Relaxed structures: PdGe

Films of PdGe with (001) faces were cut to different thicknesses. Each has the bulk's composition, and bare surfaces. The in-plane lattice was held at the bulk's, and all atoms relaxed.

PdGe (Pnma), relaxed in PBEsol (CP2K):
{"group": "Pnma", "cell": {"a": 5.77, "b": 3.628, "c": 6.229}, "sites": [["Ge", "4c", 0.1866, 0.25, 0.4163], ["Pd", "4c", 0.0049, 0.25, 0.811]]}

The (001) surface of PdGe (Pnma), 6.3 Å film, relaxed in PBE (Quantum ESPRESSO):
8
Lattice="5.8485 0 0 0 3.5833 0 0 0 18.3576" pbc="T T F"
Ge 4.019 0.896 6.605
Pd 5.71 2.688 7.382
Pd 2.909 2.688 7.985
Ge 1.155 0.896 8.564
Ge 4.693 2.688 9.794
Pd 2.939 0.896 10.372
Pd 0.138 0.896 10.975
Ge 1.83 2.688 11.752

The (001) surface of PdGe (Pnma), 6.3 Å film, relaxed in PBEsol (CP2K):
8
Lattice="5.7705 0 0 0 3.6274 0 0 0 18.3576" pbc="T T F"
Ge 3.92 0.907 6.65
Pd 5.597 2.721 7.471
Pd 2.865 2.721 8.024
Ge 1.167 0.907 8.5
Ge 4.604 2.721 9.858
Pd 2.906 0.907 10.333
Pd 0.174 0.907 10.886
Ge 1.851 2.721 11.708

The (001) surface of PdGe (Pnma), 9.5 Å film, relaxed in PBE (Quantum ESPRESSO):
12
Lattice="5.8485 0 0 0 3.5833 0 0 0 21.5294" pbc="T T F"
Ge 4.045 0.896 6.542
Pd 5.743 2.688 7.352
Pd 2.927 2.688 7.963
Ge 1.149 0.896 8.594
Ge 4.73 2.688 9.695
Pd 2.94 0.896 10.418
Pd 0.016 0.896 11.111
Ge 1.806 2.688 11.834
Ge 4.074 0.896 12.935
Pd 0.003 2.688 13.567
Pd 2.819 2.688 14.178
Ge 1.121 0.896 14.988

The (001) surface of PdGe (Pnma), 9.5 Å film, relaxed in PBEsol (CP2K):
12
Lattice="5.7705 0 0 0 3.6274 0 0 0 21.5294" pbc="T T F"
Ge 3.97 0.907 6.631
Pd 5.66 2.721 7.424
Pd 2.89 2.721 8.016
Ge 1.148 0.907 8.587
Ge 4.667 2.721 9.765
Pd 2.913 0.907 10.396
Pd 0.028 0.907 11.133
Ge 1.781 2.721 11.764
Ge 4.033 0.907 12.942
Pd 0.004 2.721 13.514
Pd 2.775 2.721 14.105
Ge 1.084 0.907 14.898

The (001) surface of PdGe (Pnma), 12.7 Å film, relaxed in PBE (Quantum ESPRESSO):
16
Lattice="5.8485 0 0 0 3.5833 0 0 0 24.7012" pbc="T T F"
Ge 4.053 0.896 6.582
Pd 5.748 2.688 7.338
Pd 2.92 2.688 7.981
Ge 1.131 0.896 8.602
Ge 4.735 2.688 9.706
Pd 2.931 0.896 10.404
Pd 0.032 0.896 11.127
Ge 1.824 2.688 11.86
Ge 4.024 0.896 12.841
Pd 5.816 2.688 13.574
Pd 2.917 2.688 14.297
Ge 1.114 0.896 14.995
Ge 4.717 2.688 16.099
Pd 2.929 0.896 16.721
Pd 0.101 0.896 17.364
Ge 1.796 2.688 18.119

The (001) surface of PdGe (Pnma), 12.7 Å film, relaxed in PBEsol (CP2K):
16
Lattice="5.7705 0 0 0 3.6274 0 0 0 24.7012" pbc="T T F"
Ge 3.965 0.907 6.673
Pd 5.651 2.721 7.429
Pd 2.873 2.721 8.063
Ge 1.122 0.907 8.617
Ge 4.663 2.721 9.79
Pd 2.895 0.907 10.424
Pd 0.033 0.907 11.154
Ge 1.794 2.721 11.832
Ge 3.977 0.907 12.869
Pd 5.737 2.721 13.547
Pd 2.875 2.721 14.277
Ge 1.108 0.907 14.911
Ge 4.648 2.721 16.085
Pd 2.898 0.907 16.639
Pd 0.119 0.907 17.272
Ge 1.806 2.721 18.029
